Relaxed structures: BaCaH4

In BaCaH4, every Ba atom was replaced by Sr or Pb. Each began in the structure of BaCaH4, and the atoms and the lattice relaxed within its symmetry.

SrCaH4 (Pmn21), held on the lattice of BaCaH4, relaxed in PBE (VASP):
{"group": "Pmn2_1", "cell": {"a": 3.94, "b": 6.443, "c": 7.294}, "sites": [["Ca", "2a", 0, 0.4949, 0.5943], ["H", "2a", 0, 0.1329, 0.5744], ["H", "2a", 0, 0.2282, 0.1756], ["H", "2a", 0, 0.5882, 0.9214], ["H", "2a", 0, 0.7328, 0.3436], ["Sr", "2a", 0, 0.987, 0.8907]]}
